Relaxed structures: CoNi3Si8

Biaxial strain was applied to CoNi3Si8 in the (001) plane. Positive strain is tensile. The atoms and the rest of the lattice relaxed, so that the only stress is the imposed one.

CoNi3Si8 (Pm-3m), -0.5% biaxial strain in the (001) plane, relaxed in PBE (VASP):
{"group": "P4/mmm", "cell": {"a": 5.38, "c": 5.437}, "sites": [["Co", "1d", 0.5, 0.5, 0.5], ["Ni", "1b", 0, 0, 0.5], ["Ni", "2f", 0, 0.5, 0], ["Si", "8r", 0.2519, 0.2519, 0.252]]}

CoNi3Si8 (Pm-3m), -0.5% biaxial strain in the (001) plane, relaxed in r2SCAN (VASP):
{"group": "P4/mmm", "cell": {"a": 5.323, "c": 5.383}, "sites": [["Co", "1d", 0.5, 0.5, 0.5], ["Ni", "1b", 0, 0, 0.5], ["Ni", "2f", 0, 0.5, 0], ["Si", "8r", 0.2518, 0.2518, 0.252]]}

CoNi3Si8 (Pm-3m), +0.5% biaxial strain in the (001) plane, relaxed in PBE (VASP):
{"group": "P4/mmm", "cell": {"a": 5.434, "c": 5.379}, "sites": [["Co", "1d", 0.5, 0.5, 0.5], ["Ni", "1b", 0, 0, 0.5], ["Ni", "2f", 0, 0.5, 0], ["Si", "8r", 0.252, 0.252, 0.2519]]}

CoNi3Si8 (Pm-3m), +0.5% biaxial strain in the (001) plane, relaxed in r2SCAN (VASP):
{"group": "P4/mmm", "cell": {"a": 5.376, "c": 5.319}, "sites": [["Co", "1d", 0.5, 0.5, 0.5], ["Ni", "1b", 0, 0, 0.5], ["Ni", "2f", 0, 0.5, 0], ["Si", "8r", 0.2519, 0.2519, 0.2518]]}

CoNi3Si8 (Pm-3m), +1% biaxial strain in the (001) plane, relaxed in PBE (VASP):
{"group": "P4/mmm", "cell": {"a": 5.461, "c": 5.35}, "sites": [["Co", "1d", 0.5, 0.5, 0.5], ["Ni", "1b", 0, 0, 0.5], ["Ni", "2f", 0, 0.5, 0], ["Si", "8r", 0.2521, 0.2521, 0.2519]]}

CoNi3Si8 (Pm-3m), +1% biaxial strain in the (001) plane, relaxed in r2SCAN (VASP):
{"group": "P4/mmm", "cell": {"a": 5.403, "c": 5.29}, "sites": [["Co", "1d", 0.5, 0.5, 0.5], ["Ni", "1b", 0, 0, 0.5], ["Ni", "2f", 0, 0.5, 0], ["Si", "8r", 0.252, 0.252, 0.2517]]}

CoNi3Si8 (Pm-3m), +1% biaxial strain in the (001) plane, other dimensions held, relaxed in PBE (VASP):
{"group": "P4/mmm", "cell": {"a": 5.461, "c": 5.407}, "sites": [["Co", "1d", 0.5, 0.5, 0.5], ["Ni", "1b", 0, 0, 0.5], ["Ni", "2f", 0, 0.5, 0], ["Si", "8r", 0.2521, 0.2521, 0.252]]}

CoNi3Si8 (Pm-3m), +1% biaxial strain in the (001) plane, other dimensions held, relaxed in r2SCAN (VASP):
{"group": "P4/mmm", "cell": {"a": 5.403, "c": 5.35}, "sites": [["Co", "1d", 0.5, 0.5, 0.5], ["Ni", "1b", 0, 0, 0.5], ["Ni", "2f", 0, 0.5, 0], ["Si", "8r", 0.252, 0.252, 0.2518]]}
